Co2VAsO7 (Cm)

The starting structure is that of Mn2VPO7 (Cm), with Mn replaced by Co, and P replaced by As.

Method
VASP relaxed the atoms and the lattice in PBE+U, with PBE PAW potentials (O, V_pv, Co, As), a 520 eV cutoff, Gaussian smearing of 0.05 eV, U = 3.25 eV on V d, U = 3.32 eV on Co d and 5×5×3 k-points along the computed cell's own vectors. r2SCAN was run once at that geometry, with no U, from the same starting spins. The spins are collinear and spin–orbit coupling is left out, so no moment has an orbital part. An atom's moment is the part within a sphere round it, so the atoms' moments needn't add up to the cell's. In a test, such moments on V to Ni lay typically 0.2 to 0.4 μB from measured ordered moments. In a test, a search of spin orders like the one below ended with antiparallel spins for three in four known antiferromagnets, and with parallel ones for seven in eight ferromagnets.

Computing times, on virtual CPUs of a shared Intel Xeon server
Method | k-points | Work | Runs | Total CPU time
PBE+U (VASP) | 5×5×3 | 1 cell of 22 atoms, relaxed | 16 | 32 h
r2SCAN (VASP) | 5×5×3 | 1 cell of 22 atoms, fixed geometry | 1 | 8.1 h
A total includes any relaxation, mostly from another method's geometry, and further runs for band edges, spin states, other properties or references, whose cells and meshes can differ.

The PBE+U formation energy is against the pure elements, each relaxed by the same method but with no U on V or Co. It includes the fitted corrections of Wang et al. (2021) that the Materials Project uses: −0.687 eV for each O, −1.700 eV for each V and −1.638 eV for each Co. In a test on known compounds, such values lay typically 0.05 eV per atom from measured enthalpies, and over 0.18 in one case of ten. It doesn't show whether the crystal is stable against other compounds.

Structure
The crystal is monoclinic (Cm). Its 22-atom cell in POSCAR format:
Co2VAsO7
1.0
3.2446 -4.3498 -0.0116
3.2446 4.3498 -0.0116
-2.1488 0 9.6921
O V Co As
14 2 4 2
Direct
0.1935 0.1935 0.2908
0.0196 0.0196 0.0132
0.6098 0.6098 0.3719
0.6877 0.0265 0.2434
0.0265 0.6877 0.2434
0.556 0.2267 0.0365
0.2267 0.556 0.0365
0.1935 0.1935 0.7908
0.0196 0.0196 0.5132
0.6098 0.6098 0.8719
0.6877 0.0265 0.7434
0.0265 0.6877 0.7434
0.556 0.2267 0.5365
0.2267 0.556 0.5365
0.8721 0.8721 0.3395
0.8721 0.8721 0.8395
0.3053 0.9288 0.1414
0.9288 0.3053 0.1414
0.3053 0.9288 0.6414
0.9288 0.3053 0.6414
0.3895 0.3895 0.4422
0.3895 0.3895 0.9422

Spin moments in μB, in the same order of atoms:
PBE+U: 0.00 0.00 0.00 0.00 0.00 −0.01 0.01 0.00 0.00 0.00 0.00 0.00 0.01 −0.01 0.00 0.00 2.73 −2.73 −2.73 2.73 0.00 0.00
r2SCAN: 0.00 0.00 0.00 0.00 0.00 −0.01 0.01 0.00 0.00 0.00 0.00 0.00 0.01 −0.01 0.00 0.00 2.69 −2.69 −2.69 2.69 0.00 0.00

Results
Property | Method and value
Net spin moment of the 22-atom cell | PBE+U gives 0.00 μB, r2SCAN gives 0.00 μB
Formation energy | PBE+U gives −1.788 eV/atom
Volume | PBE+U gives 12.43 Å³ per atom

In PBE+U the state given has antiparallel spins that cancel, and a gap at the computed k-points. Its spins started with sizes of 4 μB on Co. The cell was doubled to hold this order. The crystal was first relaxed from a start with parallel spins, and two other patterns of signs were then tried at that geometry. The lower lay 5 meV per atom of Co below the first state, so it was relaxed in its turn and is the one given. The first had parallel spins, with a net moment of 12.00 μB for this cell. So small a difference leaves the true order open. The relaxation kept the symmetry of the atoms and their starting spins. Any distortions of under 0.02 Å were then averaged out.